Relaxed structures from a DFT study of Ru on Ti's site in TiO2 (I41/amd)

They can include metastable forms and reference structures, such as a clean host or a free molecule. Learned potentials proposed many of the starting structures, and made any amorphous part.

A periodic cell (O48RuTi23, charge -2), relaxed in r2SCAN:
72
Lattice="0 0 9.58 -7.5551 7.5551 0 -9.4438 -1.8888 4.79" pbc="T T T"
Ti -3.814 2.835 1.198
Ti -7.567 6.607 1.216
O -5.718 2.862 1.606
O -9.467 6.584 1.606
O -7.58 2.817 3.193
O -3.829 2.853 3.169
O -11.343 6.598 3.188
O -7.564 6.592 3.191
Ti -5.673 -0.943 3.592
Ti -5.672 2.837 3.592
Ti -9.456 6.605 3.597
Ti -9.441 2.805 3.653
O -1.904 0.949 3.944
O -5.634 0.948 3.984
O -13.219 4.722 3.992
O -9.464 4.713 4
O -5.684 4.734 4
O -9.447 0.941 4.108
O -5.653 -0.955 5.568
O -13.242 2.844 5.569
O -5.626 2.856 5.581
O -9.405 6.644 5.555
O -9.448 -1.029 5.651
O -9.442 2.914 5.652
Ti -5.629 0.953 5.983
Ti -1.87 0.981 5.967
Ti -13.224 4.724 5.984
Ti -9.441 4.73 6.007
Ti -5.665 4.739 5.984
Ru -9.446 0.943 6.149
O -11.437 0.941 6.301
O -7.451 0.958 6.306
O -3.724 0.922 6.393
O -15.104 4.689 6.399
O -11.341 4.757 6.402
O -7.534 4.756 6.398
O -5.615 0.918 7.955
O -1.867 0.954 7.978
O -13.223 4.725 7.983
O -9.436 4.728 7.984
O -5.658 4.73 7.977
Ti -11.287 0.93 8.248
Ti -7.589 0.939 8.254
O -9.438 0.975 8.284
Ti -3.768 0.936 8.382
Ti -15.11 4.728 8.378
Ti -11.332 4.701 8.383
Ti -7.539 4.71 8.389
O -7.549 -0.943 8.749
O -7.515 2.829 8.747
O -11.349 2.835 8.751
O -3.804 2.83 8.775
O -11.307 6.602 8.793
O -7.533 6.619 8.789
O -11.406 0.944 10.337
O -7.483 0.939 10.34
O -7.602 4.684 10.348
O -3.828 0.923 10.371
O -15.12 4.744 10.356
O -11.329 4.698 10.361
Ti -7.557 -0.9 10.757
Ti -11.329 2.791 10.755
Ti -7.575 2.802 10.758
Ti -11.338 6.601 10.771
O -5.67 -0.977 11.184
O -9.428 -0.873 11.2
O -9.458 2.762 11.199
O -13.217 2.868 11.186
O -7.551 -0.922 12.763
O -11.337 2.805 12.765
Ti -9.44 -0.936 13.224
Ti -13.206 2.827 13.17

A periodic cell (O48RuTi23, atomic moments summing to 1.9 μB), relaxed in r2SCAN:
72
Lattice="0 0 9.58 -7.5551 7.5551 0 -9.4438 -1.8888 4.79" pbc="T T T"
Ti -3.784 2.835 1.176
Ti -7.557 6.607 1.216
O -5.68 2.836 1.606
O -9.455 6.6 1.61
O -7.56 2.822 3.19
O -3.785 2.836 3.188
O -11.336 6.615 3.188
O -7.558 6.606 3.187
Ti -5.664 -0.949 3.595
Ti -5.681 2.839 3.593
Ti -9.449 2.876 3.59
Ti -9.449 6.626 3.593
O -9.443 0.946 4.037
O -5.659 0.947 3.997
O -1.883 0.95 3.995
O -13.216 4.72 3.993
O -9.447 4.729 3.996
O -5.671 4.726 3.997
O -9.442 -0.996 5.595
O -5.656 -0.951 5.573
O -13.236 2.838 5.573
O -5.654 2.845 5.574
O -9.444 2.883 5.593
O -9.444 6.622 5.578
Ru -9.445 0.946 5.991
Ti -5.661 0.945 5.968
Ti -1.889 0.945 5.99
Ti -13.221 4.721 5.988
Ti -9.445 4.727 6.006
Ti -5.668 4.722 5.988
O -11.384 0.939 6.382
O -7.502 0.948 6.381
O -3.765 0.951 6.399
O -15.104 4.709 6.403
O -11.338 4.739 6.403
O -7.545 4.747 6.4
O -9.446 0.942 7.942
O -5.66 0.936 7.979
O -1.883 0.944 7.983
O -13.22 4.715 7.983
O -9.44 4.715 7.978
O -5.662 4.706 7.978
Ti -11.376 0.95 8.384
Ti -7.515 0.934 8.381
Ti -3.763 0.934 8.383
Ti -15.105 4.719 8.38
Ti -11.335 4.721 8.383
Ti -7.548 4.705 8.382
O -7.555 -0.946 8.784
O -11.321 2.834 8.786
O -7.551 2.828 8.782
O -3.773 2.829 8.788
O -11.318 6.606 8.786
O -7.545 6.604 8.785
O -11.336 0.947 10.36
O -7.566 0.941 10.357
O -3.805 0.933 10.365
O -15.11 4.726 10.371
O -11.342 4.719 10.371
O -7.566 4.71 10.365
Ti -7.55 -0.95 10.778
Ti -11.336 2.838 10.778
Ti -7.554 2.832 10.774
Ti -11.332 6.612 10.778
O -9.441 -0.936 11.199
O -5.671 -0.945 11.185
O -13.218 2.843 11.184
O -9.447 2.837 11.196
O -7.553 -0.941 12.77
O -11.333 2.819 12.768
Ti -9.436 -0.988 13.175
Ti -13.221 2.835 13.172

A periodic cell (O48RuTi23, charge +2, atomic moments summing to 1.9 μB), relaxed in r2SCAN:
72
Lattice="0 0 9.58 -7.5551 7.5551 0 -9.4438 -1.8888 4.79" pbc="T T T"
Ti -3.839 2.842 1.16
Ti -7.551 6.553 1.237
O -5.674 2.837 1.59
O -9.442 6.638 1.611
O -3.75 2.832 3.144
O -7.546 2.803 3.185
O -11.325 6.583 3.184
O -7.556 6.561 3.198
Ti -5.658 -0.953 3.594
Ti -5.674 2.833 3.597
Ti -9.453 2.872 3.553
Ti -9.45 6.617 3.589
O -9.442 0.944 4.04
O -5.616 0.944 3.986
O -1.863 0.936 3.999
O -13.213 4.719 3.998
O -9.442 4.694 4.041
O -5.645 4.712 4.001
O -5.685 -0.942 5.58
O -13.214 2.833 5.579
O -5.697 2.828 5.575
O -9.447 6.62 5.594
O -9.446 -0.906 5.651
O -9.446 2.797 5.654
Ti -5.598 0.939 5.95
Ru -9.441 0.949 5.985
Ti -1.871 0.96 5.989
Ti -13.223 4.722 5.988
Ti -5.673 4.716 5.989
Ti -9.453 4.788 6.028
O -11.294 0.942 6.322
O -7.596 0.938 6.313
O -3.771 0.95 6.38
O -15.114 4.743 6.397
O -11.334 4.714 6.396
O -7.562 4.709 6.403
O -9.438 0.946 7.935
O -5.691 0.94 7.933
O -1.892 0.959 7.978
O -13.221 4.712 7.976
O -5.67 4.737 7.977
O -9.441 4.757 7.99
Ti -7.513 0.93 8.427
Ti -3.77 0.942 8.388
Ti -11.371 0.951 8.417
Ti -15.103 4.708 8.383
Ti -11.341 4.73 8.385
Ti -7.551 4.713 8.381
O -7.567 -0.95 8.786
O -11.309 2.831 8.787
O -7.568 2.837 8.787
O -3.81 2.83 8.776
O -11.347 6.614 8.787
O -7.551 6.635 8.828
O -11.333 0.948 10.356
O -7.568 0.942 10.356
O -3.768 0.95 10.363
O -15.125 4.72 10.377
O -11.335 4.726 10.375
O -7.56 4.718 10.385
Ti -7.529 -0.973 10.78
Ti -7.567 2.823 10.777
Ti -11.358 2.858 10.775
Ti -11.329 6.616 10.776
O -9.442 -0.935 11.2
O -5.667 -0.93 11.181
O -13.226 2.831 11.179
O -9.448 2.844 11.197
O -7.55 -0.934 12.77
O -11.331 2.809 12.768
Ti -9.435 -0.988 13.138
Ti -13.228 2.84 13.17

A periodic cell (O48RuTi23, charge +4), relaxed in r2SCAN:
72
Lattice="0 0 9.58 -7.5551 7.5551 0 -9.4438 -1.8888 4.79" pbc="T T T"
Ti -3.91 2.857 1.167
Ti -7.535 6.487 1.228
O -5.692 2.851 1.587
O -9.424 6.671 1.602
O -3.752 2.829 3.14
O -7.559 2.747 3.183
O -7.548 6.528 3.188
O -11.308 6.591 3.183
Ti -9.467 2.922 3.502
Ti -5.633 -0.956 3.598
Ti -5.696 2.813 3.625
Ti -9.428 6.636 3.561
O -5.585 0.938 3.995
O -1.797 0.95 4
O -13.213 4.719 3.996
O -9.44 4.699 4.043
O -5.645 4.696 4.002
O -9.443 0.946 4.074
O -5.696 -0.938 5.588
O -9.452 -0.837 5.613
O -9.424 2.733 5.618
O -13.2 2.83 5.587
O -5.739 2.811 5.584
O -9.474 6.638 5.592
Ti -5.54 0.924 5.958
Ru -9.448 0.953 5.985
Ti -1.854 0.983 5.992
Ti -13.222 4.722 5.988
Ti -5.684 4.703 5.988
Ti -9.468 4.858 6.019
O -7.666 0.916 6.354
O -11.225 0.957 6.358
O -3.76 0.956 6.375
O -11.329 4.688 6.388
O -7.578 4.696 6.393
O -15.116 4.764 6.388
O -9.444 0.94 7.899
O -5.688 0.938 7.934
O -1.879 0.996 7.978
O -13.219 4.714 7.975
O -5.684 4.726 7.976
O -9.447 4.785 7.98
Ti -3.749 0.959 8.413
Ti -15.099 4.685 8.378
Ti -7.567 4.694 8.355
Ti -11.341 4.75 8.381
Ti -7.468 0.911 8.473
Ti -11.419 0.967 8.473
O -7.601 -0.955 8.784
O -11.28 2.834 8.79
O -7.618 2.822 8.786
O -3.837 2.835 8.785
O -11.341 6.628 8.789
O -7.549 6.63 8.831
O -7.545 0.931 10.372
O -11.358 0.956 10.374
O -3.74 0.968 10.374
O -15.119 4.709 10.377
O -11.339 4.737 10.376
O -7.55 4.703 10.387
Ti -7.498 -1.007 10.779
Ti -7.589 2.797 10.774
Ti -11.389 2.892 10.776
Ti -11.317 6.629 10.776
O -9.433 -0.966 11.185
O -5.656 -0.936 11.182
O -13.236 2.837 11.181
O -9.456 2.874 11.182
O -7.548 -0.897 12.774
O -11.332 2.776 12.773
Ti -9.416 -1.036 13.087
Ti -13.248 2.843 13.174

A periodic cell (O48RuTi23, charge -1, atomic moments summing to 1 μB), relaxed in r2SCAN:
72
Lattice="0 0 9.58 -7.5551 7.5551 0 -9.4438 -1.8888 4.79" pbc="T T T"
Ti -3.781 2.835 1.182
Ti -7.56 6.625 1.2
O -5.693 2.836 1.612
O -9.457 6.599 1.607
O -7.564 2.841 3.191
O -3.804 2.841 3.201
O -11.336 6.607 3.186
O -7.559 6.611 3.186
Ti -5.663 -0.947 3.595
Ti -9.447 2.816 3.598
Ti -5.682 2.841 3.593
Ti -9.445 6.604 3.596
O -9.447 0.942 3.969
O -5.665 0.948 3.995
O -1.899 0.943 3.989
O -13.218 4.721 3.992
O -9.454 4.719 3.998
O -5.676 4.733 3.996
O -9.441 -0.986 5.605
O -5.646 -0.953 5.571
O -13.246 2.842 5.571
O -9.441 2.872 5.607
O -5.647 2.851 5.577
O -9.434 6.619 5.573
Ru -9.444 0.943 6.031
Ti -5.664 0.95 5.973
Ti -1.89 0.942 5.985
Ti -13.222 4.723 5.985
Ti -9.445 4.708 5.991
Ti -5.672 4.726 5.986
O -11.425 0.939 6.389
O -3.751 0.942 6.404
O -7.462 0.951 6.391
O -15.103 4.716 6.4
O -11.339 4.732 6.401
O -7.543 4.746 6.398
O -9.443 0.945 8.017
O -5.641 0.933 7.992
O -1.881 0.932 7.979
O -13.22 4.719 7.982
O -9.439 4.711 7.976
O -5.663 4.716 7.978
Ti -11.363 0.939 8.366
Ti -7.52 0.943 8.369
Ti -3.759 0.933 8.384
Ti -15.108 4.725 8.376
Ti -11.331 4.713 8.38
Ti -7.549 4.723 8.386
O -7.545 -0.944 8.782
O -11.334 2.832 8.782
O -7.539 2.834 8.782
O -3.772 2.83 8.785
O -11.313 6.6 8.785
O -7.545 6.612 8.788
O -11.348 0.945 10.362
O -7.552 0.943 10.363
O -3.808 0.927 10.367
O -15.111 4.731 10.366
O -11.34 4.714 10.367
O -7.57 4.712 10.364
Ti -7.552 -0.939 10.776
Ti -11.336 2.827 10.775
Ti -7.555 2.836 10.773
Ti -11.33 6.611 10.775
O -9.436 -0.926 11.193
O -5.667 -0.949 11.182
O -13.222 2.847 11.183
O -9.452 2.822 11.194
O -7.545 -0.952 12.765
O -11.343 2.833 12.763
Ti -9.435 -0.937 13.176
Ti -13.219 2.833 13.172

A periodic cell (O48RuTi23, charge +1, atomic moments summing to 2.9 μB), relaxed in r2SCAN:
72
Lattice="0 0 9.58 -7.5551 7.5551 0 -9.4438 -1.8888 4.79" pbc="T T T"
Ti -3.803 2.837 1.162
Ti -7.555 6.591 1.23
O -5.674 2.837 1.598
O -9.451 6.612 1.611
O -7.552 2.811 3.187
O -3.766 2.833 3.166
O -11.329 6.605 3.187
O -7.557 6.591 3.193
Ti -5.659 -0.953 3.592
Ti -5.673 2.839 3.589
Ti -9.447 2.878 3.572
Ti -9.45 6.618 3.596
O -9.443 0.943 4.048
O -5.646 0.946 3.992
O -1.873 0.941 3.998
O -13.216 4.72 3.994
O -9.444 4.71 4.018
O -5.663 4.718 3.997
O -9.442 -0.947 5.622
O -5.668 -0.946 5.575
O -13.227 2.837 5.575
O -9.442 2.839 5.624
O -5.666 2.84 5.573
O -9.445 6.618 5.586
Ru -9.447 0.948 5.989
Ti -5.645 0.944 5.954
Ti -1.888 0.948 5.99
Ti -13.222 4.723 5.987
Ti -9.447 4.747 6.021
Ti -5.668 4.723 5.988
O -11.339 0.94 6.352
O -7.552 0.945 6.352
O -3.773 0.949 6.389
O -15.109 4.723 6.401
O -11.337 4.728 6.401
O -7.552 4.734 6.402
O -9.443 0.943 7.929
O -5.674 0.939 7.957
O -1.887 0.952 7.981
O -13.22 4.715 7.981
O -9.439 4.73 7.983
O -5.665 4.717 7.978
Ti -11.378 0.948 8.402
Ti -7.507 0.933 8.4
Ti -3.769 0.934 8.378
Ti -15.102 4.714 8.384
Ti -11.339 4.724 8.386
Ti -7.547 4.711 8.387
O -7.564 -0.948 8.784
O -11.313 2.83 8.786
O -7.56 2.831 8.785
O -3.786 2.828 8.783
O -11.328 6.61 8.786
O -7.549 6.619 8.807
O -11.336 0.947 10.359
O -7.567 0.943 10.357
O -3.791 0.94 10.364
O -15.114 4.726 10.372
O -11.34 4.721 10.372
O -7.563 4.718 10.376
Ti -7.545 -0.955 10.778
Ti -11.343 2.844 10.778
Ti -7.556 2.831 10.774
Ti -11.334 6.612 10.777
O -9.443 -0.935 11.199
O -5.671 -0.941 11.184
O -13.222 2.841 11.183
O -9.447 2.838 11.196
O -7.552 -0.934 12.77
O -11.33 2.812 12.769
Ti -9.435 -0.994 13.155
Ti -13.224 2.839 13.168

A periodic cell (O48RuTi23, charge +3, atomic moments summing to 1 μB), relaxed in r2SCAN:
72
Lattice="0 0 9.58 -7.5551 7.5551 0 -9.4438 -1.8888 4.79" pbc="T T T"
Ti -3.858 2.849 1.152
Ti -7.543 6.488 1.214
O -5.685 2.836 1.588
O -9.425 6.664 1.605
O -7.561 2.786 3.182
O -3.785 2.828 3.158
O -7.553 6.541 3.196
O -11.309 6.578 3.177
Ti -9.469 2.852 3.509
Ti -5.634 -0.959 3.592
Ti -5.706 2.829 3.607
Ti -9.429 6.618 3.568
O -5.618 0.939 3.991
O -1.83 0.942 3.995
O -13.213 4.719 3.993
O -5.654 4.711 3.996
O -9.445 0.943 4.064
O -9.442 4.669 4.063
O -5.663 -0.945 5.579
O -13.237 2.835 5.578
O -5.709 2.824 5.577
O -9.455 6.634 5.593
O -9.445 -0.812 5.67
O -9.43 2.705 5.672
Ti -5.589 0.931 5.942
Ti -1.878 0.996 5.985
Ti -13.224 4.721 5.985
Ti -5.681 4.712 5.98
Ti -9.462 4.853 6.005
Ru -9.446 0.95 6.068
O -7.578 0.928 6.379
O -11.312 0.953 6.375
O -3.763 0.952 6.378
O -11.327 4.678 6.385
O -7.577 4.696 6.397
O -15.122 4.774 6.387
O -9.445 0.941 7.925
O -5.654 0.939 7.953
O -1.876 0.972 7.974
O -13.22 4.714 7.967
O -5.684 4.742 7.972
O -9.444 4.773 7.986
Ti -7.431 0.924 8.431
Ti -3.735 0.945 8.394
Ti -11.452 0.958 8.434
Ti -15.106 4.702 8.374
Ti -11.338 4.735 8.376
Ti -7.568 4.714 8.361
O -7.582 -0.945 8.78
O -11.298 2.826 8.782
O -7.592 2.83 8.783
O -3.808 2.834 8.779
O -11.333 6.615 8.783
O -7.553 6.659 8.851
O -7.543 0.934 10.366
O -11.364 0.955 10.369
O -3.756 0.955 10.364
O -15.131 4.719 10.371
O -11.328 4.728 10.37
O -7.56 4.705 10.388
Ti -7.507 -0.99 10.773
Ti -7.564 2.785 10.768
Ti -11.381 2.879 10.773
Ti -11.32 6.622 10.768
O -9.433 -0.925 11.192
O -5.654 -0.936 11.175
O -13.239 2.84 11.173
O -9.456 2.832 11.189
O -7.539 -0.932 12.767
O -11.342 2.808 12.764
Ti -9.412 -0.963 13.094
Ti -13.248 2.845 13.168

A periodic cell (O48RuTi23, charge -2), relaxed in r2SCAN:
72
Lattice="0 0 9.58 -7.5551 7.5551 0 -9.4438 -1.8888 4.79" pbc="T T T"
Ti -3.803 2.842 1.19
Ti -7.57 6.617 1.206
O -5.719 2.836 1.622
O -9.474 6.593 1.601
O -7.582 2.839 3.227
O -3.809 2.864 3.187
O -11.354 6.626 3.184
O -7.567 6.617 3.19
Ti -5.677 -0.937 3.595
Ti -5.674 2.85 3.594
Ti -9.459 6.614 3.588
Ti -9.444 2.782 3.708
O -9.468 0.914 3.879
O -5.661 0.958 3.992
O -1.91 0.971 3.968
O -13.227 4.73 3.991
O -5.684 4.744 3.997
O -9.467 4.759 4.001
O -9.465 -1.021 5.615
O -5.657 -0.945 5.571
O -13.259 2.851 5.573
O -5.647 2.866 5.581
O -9.446 6.667 5.562
O -9.447 2.948 5.672
Ru -9.457 0.971 5.965
Ti -5.666 0.965 5.974
Ti -1.889 0.976 5.979
Ti -13.231 4.735 5.987
Ti -5.669 4.743 5.992
Ti -9.453 4.76 5.989
O -11.436 0.955 6.334
O -7.474 0.965 6.341
O -3.751 0.968 6.398
O -15.108 4.716 6.401
O -11.35 4.76 6.403
O -7.538 4.78 6.397
O -5.652 0.933 7.971
O -1.889 0.921 7.98
O -13.228 4.725 7.981
O -9.446 4.747 7.984
O -5.663 4.711 7.977
O -9.442 0.955 8.053
Ti -11.311 0.946 8.31
Ti -7.576 0.948 8.324
Ti -3.779 0.938 8.378
Ti -15.116 4.735 8.376
Ti -11.333 4.712 8.381
Ti -7.554 4.712 8.383
O -7.553 -0.937 8.774
O -11.331 2.846 8.779
O -7.551 2.829 8.777
O -3.791 2.833 8.782
O -11.335 6.609 8.787
O -7.536 6.588 8.789
O -11.337 0.965 10.347
O -7.57 0.944 10.355
O -3.824 0.932 10.366
O -15.098 4.74 10.362
O -11.356 4.72 10.367
O -7.578 4.692 10.364
Ti -7.573 -0.917 10.773
Ti -11.314 2.83 10.789
Ti -7.59 2.832 10.79
Ti -11.348 6.617 10.774
O -9.442 -0.947 11.188
O -5.683 -0.94 11.186
O -13.211 2.855 11.194
O -9.459 2.85 11.224
O -7.558 -0.946 12.77
O -11.339 2.834 12.796
Ti -9.448 -0.952 13.205
Ti -13.213 2.835 13.175

A periodic cell (O96RuTi47, charge -2), relaxed in r2SCAN:
144
Lattice="0 -7.5551 9.58 0 7.5551 9.58 -11.3326 -7.5551 0" pbc="T T T"
O -3.773 -2.832 0.775
Ti -7.517 -4.721 1.203
Ti -0.001 -0.958 1.215
O -5.615 -4.718 1.607
O -1.903 -0.975 1.613
O -7.498 -4.727 3.179
O -3.753 -4.721 3.189
O -0.001 -0.967 3.196
O -3.784 -0.949 3.19
Ti -9.475 -4.722 3.466
Ti -9.441 -8.499 3.593
Ti -5.653 -4.72 3.594
Ti -5.666 -0.942 3.595
Ti -1.893 -0.947 3.594
O -9.427 -6.613 3.958
O -5.649 -6.611 4.007
O -5.653 -2.83 4.005
O -1.886 -2.836 4.018
O -1.907 0.944 3.951
O -9.455 -8.49 5.579
O -9.368 -4.722 5.554
O -5.649 -4.72 5.591
O -1.881 -4.719 5.601
O -5.667 -0.942 5.585
O -1.878 -0.934 5.577
O -1.963 2.834 5.55
Ti -9.442 -2.863 5.948
Ti -1.891 0.981 5.948
Ti -9.46 -10.376 6.006
Ti -9.441 -6.573 5.95
Ti -5.66 -6.61 5.991
Ti -5.662 -2.83 5.99
Ti -1.875 -2.823 6.007
O -11.331 -6.566 6.358
O -7.549 -6.622 6.382
O -3.768 -6.619 6.402
O -7.55 -2.82 6.381
O -3.77 -2.818 6.401
O 0 -2.835 6.436
O -3.783 0.936 6.38
O -0.001 4.677 6.357
O -9.446 -6.608 7.947
O -9.446 -2.834 7.945
O -1.887 0.949 7.943
O -1.886 4.72 7.945
O -9.445 -10.396 8.004
O -5.668 -6.618 7.974
O -1.888 -6.6 8.003
O -5.669 -2.823 7.973
O -1.891 -2.84 8
O -5.663 0.938 7.973
Ti -7.556 -10.39 8.393
Ti -7.563 -6.612 8.369
Ti -3.775 -6.605 8.393
Ti -7.564 -2.833 8.368
Ti -3.776 -2.83 8.393
Ti -7.556 0.944 8.393
Ti -3.769 0.948 8.367
Ti 0 0.942 8.363
Ti 0 4.724 8.362
Ti -11.331 -10.407 8.464
Ti 0 -6.594 8.462
O -7.564 -8.493 8.783
O -3.767 -8.503 8.783
O -7.569 -4.722 8.774
O -3.814 -4.718 8.78
O -7.564 -0.952 8.783
O -3.768 -0.934 8.783
O -0.001 -0.937 8.786
O -3.763 2.837 8.774
O 0 2.834 8.758
O 0.001 6.605 8.784
O -0.001 -4.721 8.87
O -0.001 0.968 10.341
O -0.001 4.7 10.339
O -11.331 -14.248 10.441
O -7.52 -10.374 10.368
O -7.56 -6.609 10.356
O -3.816 -6.622 10.367
O -7.56 -2.836 10.356
O -3.814 -2.816 10.367
O -0.002 -2.75 10.441
O -7.52 0.93 10.367
O -3.774 0.95 10.355
Ti -7.554 -8.497 10.777
Ti -3.779 -8.499 10.776
Ti -7.577 -4.723 10.771
Ti -3.817 -4.719 10.783
Ti -7.556 -0.949 10.776
Ti -3.778 -0.938 10.776
Ti 0 -0.928 10.795
Ti -3.756 2.837 10.77
Ti -0.001 2.835 10.761
Ru -0.001 -4.721 10.928
O -9.343 -12.275 11.105
O -1.991 -4.721 11.097
O -9.43 -8.466 11.195
O -5.666 -8.499 11.191
O -9.455 -4.721 11.192
O -5.719 -4.721 11.186
O -9.431 -0.978 11.193
O -5.667 -0.943 11.191
O -1.903 -0.91 11.194
O -1.878 2.835 11.192
O -7.548 -8.487 12.77
O -7.58 -4.722 12.769
O -3.833 -4.716 12.757
O -7.549 -0.947 12.771
O -3.784 -0.934 12.77
O 0.001 -0.926 12.778
O 0 2.835 12.771
Ti -1.851 -4.726 13.037
O -11.328 -12.259 13.052
Ti -9.439 -8.497 13.174
Ti -9.453 -4.72 13.189
Ti -5.678 -4.719 13.173
Ti -5.667 -0.942 13.175
Ti -1.893 -0.946 13.173
Ti -1.88 2.832 13.19
O -9.41 -10.382 13.538
O -1.916 -2.827 13.537
O -9.447 -6.606 13.599
O -5.678 -6.609 13.585
O -9.445 -2.834 13.599
O -5.683 -2.829 13.586
O -1.885 0.948 13.6
O -9.458 -8.505 15.16
O -9.453 -4.72 15.181
O -5.685 -4.719 15.171
O -1.877 -0.951 15.159
O -5.666 -0.942 15.166
Ti -1.892 -2.868 15.525
Ti -9.459 -6.616 15.586
Ti -5.672 -6.608 15.57
Ti -5.673 -2.83 15.571
Ti -1.873 0.936 15.585
O -7.563 -6.621 15.981
O -7.564 -2.82 15.983
O -3.784 -2.82 15.961
O 0 0.951 16.017
O -9.441 -6.6 17.581
O -5.664 -2.823 17.554
Ti -3.767 -2.829 17.948
O -7.518 -4.722 18.361

A periodic cell (O96RuTi47, atomic moments summing to 1.9 μB), relaxed in r2SCAN:
144
Lattice="0 -7.5551 9.58 0 7.5551 9.58 -11.3326 -7.5551 0" pbc="T T T"
O -3.78 -2.833 0.785
Ti -7.542 -4.725 1.18
Ti 0 -0.955 1.213
O -5.654 -4.72 1.61
O -1.897 -0.961 1.612
O -7.543 -4.723 3.189
O -3.769 -4.722 3.188
O -0.001 -0.952 3.191
O -3.78 -0.942 3.189
Ti -9.44 -8.5 3.592
Ti -9.402 -4.721 3.588
Ti -5.649 -4.722 3.595
Ti -5.667 -0.944 3.593
Ti -1.893 -0.949 3.592
O -9.447 -6.607 3.989
O -5.66 -6.61 4
O -5.661 -2.833 3.999
O -1.889 -2.837 4.005
O -1.885 0.943 3.991
O -9.446 -8.496 5.582
O -9.446 -4.719 5.568
O -5.663 -4.721 5.583
O -1.886 -4.724 5.586
O -5.669 -0.944 5.582
O -1.891 -0.946 5.582
O -1.892 2.831 5.568
Ti -9.443 -10.385 5.991
Ti -9.445 -6.609 5.981
Ti -5.667 -6.611 5.987
Ti -9.445 -2.829 5.981
Ti -5.668 -2.832 5.986
Ti -1.892 -2.836 5.991
Ti -1.889 0.94 5.981
O -7.557 -6.606 6.389
O -3.777 -6.612 6.394
O -7.557 -2.835 6.389
O -3.778 -2.829 6.395
O -0.001 -2.829 6.404
O -3.778 0.948 6.389
O -0.001 0.951 6.386
O -0.001 4.718 6.386
O -9.446 -10.393 7.982
O -9.446 -6.607 7.967
O -5.668 -6.614 7.973
O -1.888 -6.608 7.982
O -9.446 -2.839 7.968
O -5.669 -2.831 7.973
O -1.889 -2.838 7.983
O -5.665 0.941 7.973
O -1.889 0.949 7.967
O -1.888 4.717 7.967
Ti -7.553 -10.387 8.383
Ti -7.556 -6.613 8.379
Ti -3.78 -6.612 8.383
Ti -7.558 -2.837 8.38
Ti -3.782 -2.826 8.384
Ti -0.003 -2.791 8.383
Ti -7.552 0.937 8.384
Ti -3.777 0.948 8.38
Ti -0.001 0.955 8.374
Ti 0 4.711 8.374
O -7.56 -8.499 8.783
O -3.772 -8.5 8.784
O -7.556 -4.725 8.786
O -3.784 -4.719 8.783
O -0.001 -4.722 8.828
O -7.56 -0.951 8.784
O -3.772 -0.938 8.784
O -0.001 -0.934 8.781
O -3.776 2.836 8.786
O 0 2.833 8.78
O 0 6.601 8.781
O -7.538 -10.382 10.363
O 0.001 -6.657 10.377
O -7.554 -6.611 10.365
O -3.798 -6.616 10.363
O -7.555 -2.838 10.365
O -3.797 -2.822 10.364
O -0.002 -2.787 10.378
O -7.538 0.934 10.363
O -3.781 0.95 10.366
O -0.001 0.953 10.36
O -0.002 4.713 10.36
Ti -7.554 -8.5 10.776
Ti -3.78 -8.498 10.776
Ti -7.559 -4.725 10.774
Ti -3.792 -4.719 10.761
Ru -0.001 -4.722 10.779
Ti -7.554 -0.95 10.776
Ti -3.78 -0.939 10.776
Ti -0.001 -0.933 10.793
Ti -3.774 2.837 10.774
Ti 0 2.833 10.777
O -9.397 -12.277 11.176
O -9.436 -8.48 11.192
O -5.667 -8.499 11.188
O -9.446 -4.721 11.188
O -5.679 -4.721 11.19
O -1.937 -4.721 11.176
O -9.436 -0.964 11.192
O -5.667 -0.944 11.188
O -1.897 -0.924 11.191
O -1.887 2.834 11.188
O 0 -4.721 12.727
O -7.553 -8.502 12.768
O -7.564 -4.722 12.768
O -3.791 -4.72 12.77
O -7.553 -0.942 12.768
O -3.78 -0.947 12.769
O 0 -0.938 12.77
O 0 2.833 12.767
Ti -9.44 -8.495 13.172
Ti -9.448 -4.719 13.176
Ti -5.684 -4.72 13.175
Ti -1.932 -4.723 13.169
Ti -5.667 -0.944 13.173
Ti -1.893 -0.943 13.171
Ti -1.885 2.831 13.176
O -9.445 -10.386 13.571
O -9.442 -6.607 13.585
O -5.67 -6.609 13.579
O -9.443 -2.832 13.585
O -5.672 -2.833 13.58
O -1.885 -2.836 13.57
O -1.888 0.944 13.585
O -9.446 -8.496 15.163
O -9.451 -4.719 15.166
O -5.674 -4.721 15.163
O -5.668 -0.944 15.162
O -1.891 -0.947 15.162
Ti -9.443 -6.607 15.571
Ti -5.667 -6.61 15.566
Ti -5.668 -2.832 15.567
Ti -1.889 -2.834 15.562
Ti -1.891 0.942 15.572
O -7.557 -6.612 15.975
O -7.558 -2.829 15.974
O -3.778 -2.835 15.969
O -0.001 0.944 15.984
O -9.446 -6.607 17.563
O -5.666 -2.831 17.553
Ti -11.331 -6.652 17.964
Ti -3.777 -2.831 17.959
O -7.548 -4.725 18.362
